Computed properties of NiAg3 (P4/mmm)

NiAg3 was derived from CoCu3 (Cmmm; itself made from NiCu3 by substitution) by replacing Cu by Ag, then replacing Co by Ni.

Structure relaxed by PBEsol in the program VASP. Also run on that structure: r2SCAN (VASP). Relaxed separately: the machine-learned potential PET-OMat-S.

Computing times, on virtual CPUs of a shared server
Method | k-points | One run
PBEsol (VASP) | 16×16×5 | 84 s on 1 CPU
r2SCAN (VASP) | 16×16×5 | 5.1 min on 2 CPUs
PET-OMat-S | n/a | under 1 s on 1 CPU
One run is the wall time to compute the 4-atom cell from scratch, at fixed geometry with those k-points, plus any analysis of its bands, orbitals and charges, which differs between methods.

The cell's proportions changed by 67% as it relaxed. The density of states is a broadened average over interpolated bands, and can be 20% or more from the value at the Fermi level itself. The orbitals' densities at the program's own Fermi level add up to more than the PBEsol density of states. Two such values in three are over 10% too low, and some by half. The properties listed below are for a state with no moment on Ni. The Fermi velocity is from interpolated bands, which at times puts it 10 to 20% too low.

Property | PBEsol | PET-OMat-S | r2SCAN
Formation energy (eV/atom) | 0.136 | 0.134 | n/a
Volume per atom (Å³) | 15.00 | 15.91 | n/a
Bulk modulus (GPa) | n/a | 105 | n/a
Density of states at E_F (states/eV per atom) | 0.56 | n/a | 0.52
Mean Fermi velocity (10⁵ m/s) | 5.3 | n/a | 5.8

It has no band gap in PBEsol, and the states at the Fermi level are mainly Ni d.

At 0 K, PET-OMat-S finds no imaginary vibration in a supercell of 64 atoms. In PBEsol it is unstable against its elements.

The crystal is tetragonal, P4/mmm (No. 123), with a = 2.818 Å, c = 7.554 Å. Its sites are Ni 1a (0, 0, 0); Ag 2h (1/2, 1/2, 0.227), 1b (0, 0, 1/2).